Relaxed structures: CaCdI4

One point defect at a time was put into CaCdI4: I-on-Ca antisite; O interstitial. The perfect cell has 36 atoms. Its lattice was held, and the atoms relaxed.

CaCdI4 (C2/m), relaxed in r2SCAN+D4:
{"group": "C2/m", "cell": {"a": 15.998, "b": 4.368, "c": 7.586, "beta": 118.29}, "sites": [["Ca", "2a", 0, 0, 0], ["Cd", "2d", 0, 0.5, 0.5], ["I", "4i", 0.1231, 0, 0.467], ["I", "4i", 0.1251, 0.5, 0.9483]]}

A neutral I-on-Ca antisite in CaCdI4 (C2/m), 36-atom cell, spin-polarized, relaxed in r2SCAN+D3(BJ):
{"group": "C2/m", "cell": {"a": 15.909, "b": 13.074, "c": 15.101, "beta": 118.41}, "sites": [["Ca", "2c", 0, 0, 0.5], ["Ca", "4g", 0, 0.3319, 0], ["Ca", "4h", 0, 0.3348, 0.5], ["Cd", "4i", 0.0008, 0.5, 0.7508], ["Cd", "8j", 0.0009, 0.1674, 0.2527], ["I", "2a", 0, 0, 0], ["I", "4i", 0.1252, 0.5, 0.151], ["I", "4i", 0.1254, 0, 0.3924], ["I", "4i", 0.1267, 0.5, 0.6525], ["I", "4i", 0.1283, 0, 0.8796], ["I", "8j", 0.1246, 0.3327, 0.8905], ["I", "8j", 0.1247, 0.3354, 0.3921], ["I", "8j", 0.1261, 0.1675, 0.6495], ["I", "8j", 0.1331, 0.1777, 0.1639]]}

A neutral I-on-Ca antisite in CaCdI4 (C2/m), 36-atom cell, spin-polarized, relaxed in rVV10:
{"group": "C2/m", "cell": {"a": 15.746, "b": 13.183, "c": 15.195, "beta": 119.02}, "sites": [["Ca", "2c", 0, 0, 0.5], ["Ca", "4g", 0, 0.3319, 0], ["Ca", "4h", 0, 0.3351, 0.5], ["Cd", "4i", 0.0013, 0.5, 0.7509], ["Cd", "8j", 0.0004, 0.1673, 0.252], ["I", "2a", 0, 0, 0], ["I", "4i", 0.1287, 0.5, 0.1519], ["I", "4i", 0.1295, 0, 0.395], ["I", "4i", 0.1308, 0.5, 0.6534], ["I", "4i", 0.1349, 0, 0.8823], ["I", "8j", 0.1292, 0.3355, 0.3956], ["I", "8j", 0.1297, 0.1674, 0.6496], ["I", "8j", 0.1299, 0.3327, 0.8944], ["I", "8j", 0.1377, 0.1798, 0.1659]]}

A neutral I-on-Ca antisite in CaCdI4 (C2/m), 36-atom cell, spin-polarized, relaxed in r2SCAN+D4:
{"group": "C2/m", "cell": {"a": 16.001, "b": 13.104, "c": 15.172, "beta": 118.31}, "sites": [["Ca", "2c", 0, 0, 0.5], ["Ca", "4g", 0, 0.3319, 0], ["Ca", "4h", 0, 0.3349, 0.5], ["Cd", "4i", 0.0008, 0.5, 0.7509], ["Cd", "8j", 0.001, 0.1674, 0.2529], ["I", "2a", 0, 0, 0], ["I", "4i", 0.1242, 0.5, 0.1504], ["I", "4i", 0.1244, 0, 0.392], ["I", "4i", 0.1257, 0.5, 0.6521], ["I", "4i", 0.1269, 0, 0.8787], ["I", "8j", 0.1235, 0.3327, 0.8898], ["I", "8j", 0.1236, 0.3354, 0.3915], ["I", "8j", 0.1251, 0.1675, 0.649], ["I", "8j", 0.1321, 0.1777, 0.1635]]}

A neutral O interstitial in CaCdI4 (C2/m), 36-atom cell, relaxed in r2SCAN+D3(BJ):
37
Lattice="4.5663 6.5372 6.5134 -4.5663 6.5372 -6.5134 -11.3181 6.5372 6.9943" pbc="T T T"
I -4.225 6.643 -3.32
Cd -6.465 8.706 -3.137
O -6.821 8.706 -0.805
Ca -7.847 6.754 0.062
Ca -7.847 10.657 0.062
I -2.133 2.168 0.365
I -2.057 6.5 0.362
I -2.057 10.911 0.362
Ca -15.787 13.101 0.51
I -10.183 8.706 0.639
I -5.35 8.706 0.611
I -10.04 12.98 0.559
I 0.422 8.706 3.071
I 0.341 4.231 3.194
I -7.579 6.526 3.261
Cd -1.617 6.481 3.325
I -7.579 10.885 3.261
Cd -1.617 10.931 3.325
I -7.536 15.243 3.292
I -3.853 4.428 3.522
I -3.733 8.706 3.537
Cd -9.618 13.037 3.53
I -3.853 12.983 3.522
Cd -9.638 8.706 3.583
I -11.661 15.243 3.844
I -11.71 10.885 3.923
I -1.232 6.5 6.277
I -1.232 10.911 6.277
I -9.049 8.706 6.567
I -9.088 13.042 6.554
I -9.088 17.443 6.554
Ca -3.407 8.706 6.736
Ca -11.212 15.243 6.945
Ca -11.221 10.848 7.023
I -5.474 10.968 7.072
Cd -5.051 10.912 10.043
I -7.144 13.063 10.436

A neutral O interstitial in CaCdI4 (C2/m), 36-atom cell, relaxed in rVV10:
37
Lattice="4.4558 6.5916 6.4909 -4.4558 6.5916 -6.4909 -11.2384 6.5916 7.1063" pbc="T T T"
I -4.063 6.713 -3.285
Cd -6.373 8.778 -3.096
O -6.764 8.778 -0.755
Ca -7.77 6.814 0.108
Ca -7.77 10.743 0.108
I -2.154 2.187 0.346
I -2.065 6.554 0.343
I -2.065 11.002 0.344
I -9.954 13.103 0.596
I -10.124 8.778 0.693
I -5.274 8.778 0.737
I 0.476 8.778 3.087
I 0.393 4.251 3.206
Cd -1.581 6.52 3.345
I -7.471 6.576 3.341
I -7.471 10.981 3.341
Cd -1.581 11.036 3.345
I -7.402 15.37 3.408
I -3.898 4.486 3.531
I -3.898 13.07 3.531
I -3.734 8.778 3.602
Cd -9.544 13.141 3.614
Cd -9.569 8.778 3.668
I -11.615 15.37 3.936
I -11.684 10.982 4.016
I -1.224 6.541 6.34
I -1.224 11.015 6.34
I -8.955 8.778 6.687
I -8.999 13.143 6.687
I -8.999 17.597 6.687
Ca -3.394 8.778 6.828
Ca -11.144 6.622 7.131
Ca -11.144 10.934 7.131
I -5.498 11.045 7.086
Ca -11.126 15.37 7.056
Cd -5.088 11.007 10.105
I -7.228 13.166 10.507

A neutral O interstitial in CaCdI4 (C2/m), 36-atom cell, relaxed in r2SCAN+D4:
37
Lattice="4.5999 6.5519 6.5458 -4.5999 6.5519 -6.5458 -11.3908 6.5519 7.0217" pbc="T T T"
I -4.272 6.656 -3.342
Cd -6.507 8.725 -3.145
O -6.867 8.725 -0.8
Ca -7.898 6.772 0.06
Ca -7.898 10.679 0.06
I -2.132 2.173 0.376
I -2.06 6.516 0.37
I -2.06 10.934 0.37
Ca -15.894 13.13 0.504
I -10.238 8.725 0.642
I -5.389 8.725 0.61
I -10.096 13.008 0.563
I 0.41 8.725 3.079
I 0.328 4.243 3.204
I -7.64 6.542 3.267
Cd -1.629 6.497 3.339
I -7.64 10.909 3.267
Cd -1.629 10.953 3.339
I -7.6 15.277 3.293
I -3.861 4.433 3.544
I -3.746 8.725 3.55
I -3.861 13.018 3.544
Cd -9.679 13.065 3.54
Cd -9.699 8.725 3.595
I -11.769 10.909 3.94
I -11.721 15.277 3.861
I -1.252 6.516 6.296
I -1.252 10.935 6.296
I -9.121 8.725 6.587
I -9.159 13.072 6.572
I -9.159 17.482 6.572
Ca -3.431 8.725 6.761
Ca -11.294 10.873 7.05
Ca -11.284 15.277 6.972
I -5.496 10.994 7.109
Cd -5.079 10.937 10.086
I -7.169 13.094 10.486
